Relaxed structures: Cs4ZnCl6

In Cs4ZnCl6, one Cl atom in 18 was replaced by S or Br. All runs used one cell of 33 atoms, in which the atoms and the lattice relaxed.

S substituting for Cl in Cs4ZnCl6 (Im-3m), 1 in 18, spin-polarized, relaxed in PBEsol (VASP):
{"group": "Imm2", "cell": {"a": 9.665, "b": 28.966, "c": 9.529}, "sites": [["Cl", "2a", 0, 0, 0.7528], ["Cl", "4c", 0.2262, 0.5, 0.4992], ["Cl", "4d", 0, 0.0917, 0.9995], ["Cl", "4d", 0, 0.2471, 0.0025], ["Cl", "4d", 0, 0.3321, 0.737], ["Cl", "4d", 0, 0.3334, 0.2645], ["Cl", "4d", 0, 0.4193, 0.9993], ["Cl", "8e", 0.2406, 0.1665, 0.5005], ["Cs", "8e", 0.2449, 0.4149, 0.7439], ["Cs", "8e", 0.248, 0.4163, 0.2529], ["Cs", "8e", 0.2499, 0.2506, 0.2524], ["S", "2a", 0, 0, 0.2412], ["Zn", "2a", 0, 0, 0.0006], ["Zn", "4d", 0, 0.3331, 0.0015]]}

Br substituting for Cl in Cs4ZnCl6 (Im-3m), 1 in 18, relaxed in PBEsol (VASP):
{"group": "Imm2", "cell": {"a": 9.598, "b": 28.775, "c": 9.705}, "sites": [["Br", "2b", 0, 0.5, 0.6527], ["Cl", "2b", 0, 0.5, 0.273], ["Cl", "4c", 0.2465, 0, 0.5001], ["Cl", "4d", 0, 0.0801, 0.9987], ["Cl", "4d", 0, 0.1659, 0.2595], ["Cl", "4d", 0, 0.1675, 0.7426], ["Cl", "4d", 0, 0.2544, 0.0043], ["Cl", "4d", 0, 0.4163, 0.9978], ["Cl", "8e", 0.2394, 0.3326, 0.501], ["Cs", "8e", 0.2481, 0.4178, 0.745], ["Cs", "8e", 0.2495, 0.4159, 0.2548], ["Cs", "8e", 0.2496, 0.2511, 0.7541], ["Zn", "2b", 0, 0.5, 0.0319], ["Zn", "4d", 0, 0.1672, 0.002]]}
